Relaxed structures: V3Mo5N8

The amount of Ti in V3Mo5N8 was varied, by putting it in place of one V atom (site 1 of 2) in cells of 48 and 32 atoms. In each cell the atoms and the lattice relaxed.

V3Mo5N8 (P-6m2), relaxed in PBEsol:
{"group": "P-6m2", "cell": {"a": 2.797, "c": 21.991}, "sites": [["Mo", "1b", 0, 0, 0.5], ["Mo", "2g", 0, 0, 0.2409], ["Mo", "2g", 0, 0, 0.3705], ["N", "2h", "1/3", "2/3", 0.0586], ["N", "2h", "1/3", "2/3", 0.4374], ["N", "2i", "2/3", "1/3", 0.178], ["N", "2i", "2/3", "1/3", 0.3037], ["V", "1a", 0, 0, 0], ["V", "2g", 0, 0, 0.1177]]}

V3Mo5N8 (P-6m2), relaxed in HSE06:
{"group": "P-6m2", "cell": {"a": 2.791, "c": 21.979}, "sites": [["Mo", "1b", 0, 0, 0.5], ["Mo", "2g", 0, 0, 0.2408], ["Mo", "2g", 0, 0, 0.3706], ["N", "2h", "1/3", "2/3", 0.0585], ["N", "2h", "1/3", "2/3", 0.4382], ["N", "2i", "2/3", "1/3", 0.1786], ["N", "2i", "2/3", "1/3", 0.3028], ["V", "1a", 0, 0, 0], ["V", "2g", 0, 0, 0.1176]]}

Ti substituting for V (site 1 of 2) in V3Mo5N8 (P-6m2), 11.1% Ti, relaxed in r2SCAN:
{"group": "P-62m", "cell": {"a": 4.888, "c": 22.114}, "sites": [["Mo", "1b", 0, 0, 0.5], ["Mo", "2d", "1/3", "2/3", 0.5], ["Mo", "2e", 0, 0, 0.241], ["Mo", "2e", 0, 0, 0.3706], ["Mo", "4h", "1/3", "2/3", 0.241], ["Mo", "4h", "1/3", "2/3", 0.3705], ["N", "6i", 0, 0.3334, 0.4379], ["N", "6i", 0, 0.3368, 0.0604], ["N", "6i", 0, 0.6662, 0.1784], ["N", "6i", 0, 0.6668, 0.3034], ["Ti", "1a", 0, 0, 0], ["V", "2c", "1/3", "2/3", 0], ["V", "2e", 0, 0, 0.1187], ["V", "4h", "1/3", "2/3", 0.1179]]}

Ti substituting for V (site 1 of 2) in V3Mo5N8 (P-6m2), 11.1% Ti, relaxed in PBEsol:
{"group": "P-62m", "cell": {"a": 4.857, "c": 21.989}, "sites": [["Mo", "1b", 0, 0, 0.5], ["Mo", "2d", "1/3", "2/3", 0.5], ["Mo", "2e", 0, 0, 0.2415], ["Mo", "2e", 0, 0, 0.3709], ["Mo", "4h", "1/3", "2/3", 0.2415], ["Mo", "4h", "1/3", "2/3", 0.3708], ["N", "6i", 0, 0.3334, 0.4375], ["N", "6i", 0, 0.3374, 0.0602], ["N", "6i", 0, 0.6663, 0.1789], ["N", "6i", 0, 0.6668, 0.3042], ["Ti", "1a", 0, 0, 0], ["V", "2c", "1/3", "2/3", 0], ["V", "2e", 0, 0, 0.1188], ["V", "4h", "1/3", "2/3", 0.1182]]}

Ti substituting for V (site 1 of 2) in V3Mo5N8 (P-6m2), 11.1% Ti, relaxed in HSE06:
{"group": "P-62m", "cell": {"a": 4.846, "c": 21.997}, "sites": [["Mo", "1b", 0, 0, 0.5], ["Mo", "2d", "1/3", "2/3", 0.5], ["Mo", "2e", 0, 0, 0.2414], ["Mo", "2e", 0, 0, 0.3709], ["Mo", "4h", "1/3", "2/3", 0.2414], ["Mo", "4h", "1/3", "2/3", 0.3708], ["N", "6i", 0, 0.3334, 0.4382], ["N", "6i", 0, 0.3369, 0.0603], ["N", "6i", 0, 0.6659, 0.1794], ["N", "6i", 0, 0.6669, 0.3034], ["Ti", "1a", 0, 0, 0], ["V", "2c", "1/3", "2/3", 0], ["V", "2e", 0, 0, 0.119], ["V", "4h", "1/3", "2/3", 0.118]]}

Ti substituting for V (site 1 of 2) in V3Mo5N8 (P-6m2), 16.7% Ti, spin-polarized, relaxed in r2SCAN:
{"group": "P-6m2", "cell": {"a": 2.828, "c": 44.203}, "sites": [["Mo", "2g", 0, 0, 0.1211], ["Mo", "2g", 0, 0, 0.1858], ["Mo", "2g", 0, 0, 0.2505], ["Mo", "2g", 0, 0, 0.3153], ["Mo", "2g", 0, 0, 0.38], ["N", "2h", "1/3", "2/3", 0.0312], ["N", "2h", "1/3", "2/3", 0.2195], ["N", "2h", "1/3", "2/3", 0.2815], ["N", "2h", "1/3", "2/3", 0.4706], ["N", "2i", "2/3", "1/3", 0.0899], ["N", "2i", "2/3", "1/3", 0.1523], ["N", "2i", "2/3", "1/3", 0.3489], ["N", "2i", "2/3", "1/3", 0.4114], ["Ti", "1a", 0, 0, 0], ["V", "1b", 0, 0, 0.5], ["V", "2g", 0, 0, 0.0596], ["V", "2g", 0, 0, 0.4413]]}

Ti substituting for V (site 1 of 2) in V3Mo5N8 (P-6m2), 16.7% Ti, spin-polarized, relaxed in PBEsol:
{"group": "P-6m2", "cell": {"a": 2.806, "c": 44.013}, "sites": [["Mo", "2g", 0, 0, 0.1215], ["Mo", "2g", 0, 0, 0.186], ["Mo", "2g", 0, 0, 0.2506], ["Mo", "2g", 0, 0, 0.3152], ["Mo", "2g", 0, 0, 0.3798], ["N", "2h", "1/3", "2/3", 0.0313], ["N", "2h", "1/3", "2/3", 0.2194], ["N", "2h", "1/3", "2/3", 0.2818], ["N", "2h", "1/3", "2/3", 0.4707], ["N", "2i", "2/3", "1/3", 0.0903], ["N", "2i", "2/3", "1/3", 0.1528], ["N", "2i", "2/3", "1/3", 0.3485], ["N", "2i", "2/3", "1/3", 0.4112], ["Ti", "1a", 0, 0, 0], ["V", "1b", 0, 0, 0.5], ["V", "2g", 0, 0, 0.0599], ["V", "2g", 0, 0, 0.4412]]}

Ti substituting for V (site 1 of 2) in V3Mo5N8 (P-6m2), 16.7% Ti, spin-polarized, relaxed in HSE06 (doubtful):
{"group": "P-6m2", "cell": {"a": 2.834, "c": 43.819}, "sites": [["Mo", "2g", 0, 0, 0.1218], ["Mo", "2g", 0, 0, 0.1864], ["Mo", "2g", 0, 0, 0.2506], ["Mo", "2g", 0, 0, 0.315], ["Mo", "2g", 0, 0, 0.3794], ["N", "2h", "1/3", "2/3", 0.0312], ["N", "2h", "1/3", "2/3", 0.2198], ["N", "2h", "1/3", "2/3", 0.2814], ["N", "2h", "1/3", "2/3", 0.4713], ["N", "2i", "2/3", "1/3", 0.0917], ["N", "2i", "2/3", "1/3", 0.1525], ["N", "2i", "2/3", "1/3", 0.3485], ["N", "2i", "2/3", "1/3", 0.4101], ["Ti", "1a", 0, 0, 0], ["V", "1b", 0, 0, 0.5], ["V", "2g", 0, 0, 0.0591], ["V", "2g", 0, 0, 0.4415]]}
